Relaxed structures: HfSnO4

In HfSnO4, a fraction x of the Sn atoms was replaced by Si. Every composition used one cell of 12 atoms with 2 of these sites, and the atoms and the lattice relaxed.

HfSnO4 (Pmn21), relaxed in PBEsol:
{"group": "Pmn2_1", "cell": {"a": 3.207, "b": 9.606, "c": 4.806}, "sites": [["Hf", "2a", 0, 0.626, 0.0002], ["O", "2a", 0, 0.2763, 0.6963], ["O", "2a", 0, 0.4704, 0.3051], ["O", "2a", 0, 0.7785, 0.6924], ["O", "2a", 0, 0.9746, 0.3077], ["Sn", "2a", 0, 0.1235, 0.9982]]}

HfSiO4 (Pmn21), relaxed in PBEsol:
{"group": "Pmn2_1", "cell": {"a": 2.98, "b": 9.139, "c": 4.457}, "sites": [["Hf", "2a", 0, 0.6449, 0.0014], ["O", "2a", 0, 0.2481, 0.7317], ["O", "2a", 0, 0.4625, 0.2935], ["O", "2a", 0, 0.8054, 0.6752], ["O", "2a", 0, 0.9811, 0.2995], ["Si", "2a", 0, 0.1073, 0.9987]]}
